HgBe4Se5 (I-4m2)

This crystal was modelled from PbZn4Te5 (I-4m2; itself made from MgHg4Te5 by substitution) by replacing Te by Se, then replacing Pb by Hg, then replacing Zn by Be.

How was it computed?
The geometry is from HSE06 (VASP, 450 eV cutoff) under symmetry constraints. Values from r2SCAN (VASP), the machine-learned potential PET-OMat-S and PBEsol (VASP) follow a separate relaxation.

Computing times, on virtual CPUs of a shared Intel Xeon server
Method | k-points | One run
HSE06 (VASP) | 4×4×4 | 4.5 min on 12 CPUs
PBEsol (VASP) | 7×7×7 | 91 s on 1 CPU
r2SCAN (VASP) | 7×7×7 | 4 min on 2 CPUs
r2SCANh (VASP) | 4×4×4 | 2.8 min on 8 CPUs
PET-OMat-S | n/a | under 1 s on 1 CPU
One run is the wall time to compute the 10-atom cell from scratch, at fixed geometry with those k-points, plus any analysis of its bands, orbitals and charges, which differs between methods. Semilocal runs correct the energies, forces and stresses of HSE06 (VASP) for a coarse k-mesh, and a single run's time leaves them out.

Spin-orbit coupling is left out of the properties listed below, though the crystal holds Hg. The HSE06 k-mesh is coarse, which can put its gap about 0.05 eV off.

Where are the atoms?
Tetragonal, I-4m2 (No. 119), with a = 3.734 Å, c = 27.441 Å
Be 4e (0, 0, 0.1120), 4e (0, 0, 0.2959)
Se 2c (0, 1/2, 1/4), 4f (1/2, 0, 0.1582), 4f (0, 1/2, 0.0675)
Hg 2b (0, 0, 1/2)

Be has 4 Se at 2.23 to 2.26 Å; Hg has 4 Se at 2.63 Å.

What does the calculation predict?
Property | HSE06 | r2SCAN | PET-OMat-S | PBEsol
Band gap (eV) | 2.62 | 2.04 | n/a | 1.64
Formation energy (eV/atom) | −0.765 | −0.753 | −0.638 | −0.635
Volume per atom (Å³) | 19.13 | 19.34 | 19.59 | 18.96
Bulk modulus (GPa) | n/a | n/a | 65 | n/a
Harmonic-mean electron mass (m_e) | n/a | 0.281 | n/a | 0.224
Harmonic-mean hole mass (m_e) | n/a | 0.47 | n/a | 0.41

In HSE06 the gap is direct; the valence edge is mainly Se p; the conduction edge is mainly Hg s, Se p and Se s.

What is known of its stability?
At 0 K, PET-OMat-S finds no imaginary vibration in a supercell of 40 atoms.